Relaxed structures: MoSi7C8

One point defect at a time was put into MoSi7C8: C vacancy (next to 1 Mo and 3 Si); C-on-Si antisite (site 2 of 2). The perfect cell has 32 atoms. Its lattice was held, and the atoms relaxed.

A neutral C vacancy (next to 1 Mo and 3 Si) in MoSi7C8 (I-4m2), 32-atom cell, spin-polarized, relaxed in r2SCAN:
31
Lattice="0 4.4251 -4.4251 0 4.4251 4.4251 8.8476 0 0" pbc="T T T"
Si 4.424 4.418 -4.418
Mo 8.799 4.418 -4.418
C 1.149 3.271 -3.271
C 5.508 3.296 -3.296
C 7.637 5.559 -3.206
Si 0.007 2.193 -2.193
Si 4.423 2.201 -2.201
Si 2.219 4.436 -2.21
Si 8.843 6.618 -2.193
Si 6.607 4.368 -2.118
C 3.303 3.301 -1.151
C 1.176 1.141 -1.141
C 5.528 1.095 -1.095
C 7.778 3.269 -1.075
C 1.102 5.521 -1.096
C 7.637 7.631 -1.133
Mo 4.567 4.739 -0.314
Si 2.239 2.238 -0.002
Si 6.607 2.22 0.019
Si 0.008 4.403 0.023
Si 2.219 6.635 -0.011
Si 6.607 6.543 0.057
C 3.304 1.11 1.083
C 1.112 3.305 1.12
C 5.555 3.327 1.098
C 3.303 5.576 1.124
C 7.778 5.5 1.157
Si 4.395 2.242 2.184
Si 2.239 4.427 2.187
Si 6.607 4.406 2.205
C 3.304 3.343 3.315

A neutral C vacancy (next to 1 Mo and 3 Si) in MoSi7C8 (I-4m2), 32-atom cell, spin-polarized, relaxed in PBEsol:
31
Lattice="0 4.4126 -4.4126 0 4.4126 4.4126 8.8296 0 0" pbc="T T T"
Si 4.414 4.406 -4.406
C 1.123 3.281 -3.281
C 5.506 3.294 -3.294
C 7.634 5.526 -3.196
Si 4.424 2.203 -2.203
Si 8.817 2.199 -2.199
Si 2.221 4.44 -2.206
Si 0.009 6.6 -2.187
Si 4.386 6.614 -2.201
Si 6.564 4.365 -2.096
C 1.163 1.139 -1.139
C 5.517 1.094 -1.094
C 3.303 3.307 -1.148
C 7.755 3.266 -1.073
C 1.101 5.506 -1.094
C 7.634 7.608 -1.113
Mo 4.59 4.665 -0.253
Mo 8.782 0.01 -0.01
Si 2.239 2.241 0
Si 6.598 2.208 0.01
Si 0.004 4.394 0.019
Si 6.564 6.508 0.047
Si 2.221 6.618 -0.027
C 3.298 1.113 1.073
C 1.108 3.3 1.113
C 5.542 3.295 1.118
C 7.755 5.486 1.147
C 3.303 5.561 1.105
Si 2.239 4.413 2.171
Si 6.598 4.403 2.205
C 3.298 3.34 3.299

A neutral C-on-Si antisite (site 2 of 2) in MoSi7C8 (I-4m2), 32-atom cell, spin-polarized, relaxed in r2SCAN:
{"group": "P-4m2", "cell": {"a": 6.258, "c": 8.848}, "sites": [["C", "1d", 0, 0, 0.5], ["C", "4j", 0, 0.2266, 0.387], ["C", "4j", 0, 0.2644, 0.869], ["C", "4k", 0.2366, 0.5, 0.6319], ["C", "4k", 0.2464, 0.5, 0.1295], ["Mo", "1a", 0, 0, 0], ["Mo", "1c", 0.5, 0.5, 0.5], ["Si", "1b", 0.5, 0.5, 0], ["Si", "2g", 0, 0.5, 0.0015], ["Si", "2g", 0, 0.5, 0.5034], ["Si", "8l", 0.2444, 0.2482, 0.746]]}

A neutral C-on-Si antisite (site 2 of 2) in MoSi7C8 (I-4m2), 32-atom cell, spin-polarized, relaxed in PBEsol (doubtful):
{"group": "P-4m2", "cell": {"a": 6.24, "c": 8.83}, "sites": [["C", "1d", 0, 0, 0.5], ["C", "4j", 0, 0.2235, 0.3889], ["C", "4j", 0, 0.2623, 0.8702], ["C", "4k", 0.2387, 0.5, 0.6307], ["C", "4k", 0.2463, 0.5, 0.13], ["Mo", "1a", 0, 0, 0], ["Mo", "1c", 0.5, 0.5, 0.5], ["Si", "1b", 0.5, 0.5, 0], ["Si", "2g", 0, 0.5, 0.0027], ["Si", "2g", 0, 0.5, 0.5018], ["Si", "8l", 0.2452, 0.2464, 0.7453]]}
